Magnetic moments of Pb2FeMoO6 (C2/m)

The starting structure is that of Pb2CoWO6 (C2/m), with Co replaced by Fe, and W replaced by Mo.

Method
VASP relaxed the atoms and the lattice in PBE+U, with PBE PAW potentials (O, Fe_pv, Mo_pv, Pb_d), a 520 eV cutoff, Gaussian smearing of 0.05 eV, U = 5.3 eV on Fe d, U = 4.38 eV on Mo d and 5×5×5 k-points along the computed cell's own vectors. r2SCAN was run once at that geometry, with no U, from the same starting spins. The spins are collinear and spin–orbit coupling is left out, so no moment has an orbital part. An atom's moment is the part within a sphere round it, so the atoms' moments needn't add up to the cell's. In a test, such moments on V to Ni lay typically 0.2 to 0.4 μB from measured ordered moments. In a test, a search of spin orders like the one below ended with antiparallel spins for three in four known antiferromagnets, and with parallel ones for seven in eight ferromagnets.

Computing times, on virtual CPUs of a shared Intel Xeon server
Method | k-points | Work | Runs | Total CPU time
PBE+U (VASP) | 5×5×5 | 1 cell of 10 atoms, relaxed | 13 | 3.3 h
r2SCAN (VASP) | 5×5×5 | 1 cell of 10 atoms, fixed geometry | 1 | 23 min
A total includes any relaxation, mostly from another method's geometry, and further runs for band edges, spin states, other properties or references, whose cells and meshes can differ.

The PBE+U formation energy is against the pure elements, each relaxed by the same method but with no U on Fe or Mo. It includes the fitted corrections of Wang et al. (2021) that the Materials Project uses: −0.687 eV for each O, −2.256 eV for each Fe and −3.202 eV for each Mo. In a test on known compounds, such values lay typically 0.05 eV per atom from measured enthalpies, and over 0.18 in one case of ten. It doesn't show whether the crystal is stable against other compounds.

Structure
The crystal is monoclinic, C2/m (No. 12), with a = 9.759 Å, b = 5.732 Å, c = 5.781 Å, β = 126.3°. These and the sites are of the conventional cell, and the computed one has 10 atoms.

Element | Site | Position | Spin moment in PBE+U (μB) | Spin moment in r2SCAN (μB)
O | 4i | 0.2604, 0, 0.3117 | 0.10 | 0.10
O | 8j | 0.4653, 0.2493, 0.2145 | 0.07 | 0.09
Fe | 2a | 0, 0, 0 | 4.30 | 3.99
Mo | 2d | 0, 1/2, 1/2 | −0.82 | −0.57
Pb | 4i | 0.7494, 0, 0.2300 | 0.00 | 0.00

Results
Net spin moment of the 10-atom cell: PBE+U gives 4.00 μB, r2SCAN gives 4.00 μB
Formation energy: PBE+U gives −1.721 eV/atom
Volume: PBE+U gives 13.03 Å³ per atom

In PBE+U the state given has antiparallel spins that don't cancel, and a gap at the computed k-points. Its spins started with sizes of 5 μB on Fe and 1 μB on Mo. The crystal was first relaxed from a start with parallel spins, and two other patterns of signs were then tried at that geometry. The lower lay 19 meV per atom of Fe or Mo below the first state, so it was relaxed in its turn and is the one given. The first had parallel spins, with a net moment of 6.00 μB for this cell. An order that wasn't tried may lie lower. The relaxation kept the symmetry of the atoms and their starting spins. Any distortions of under 0.02 Å were then averaged out.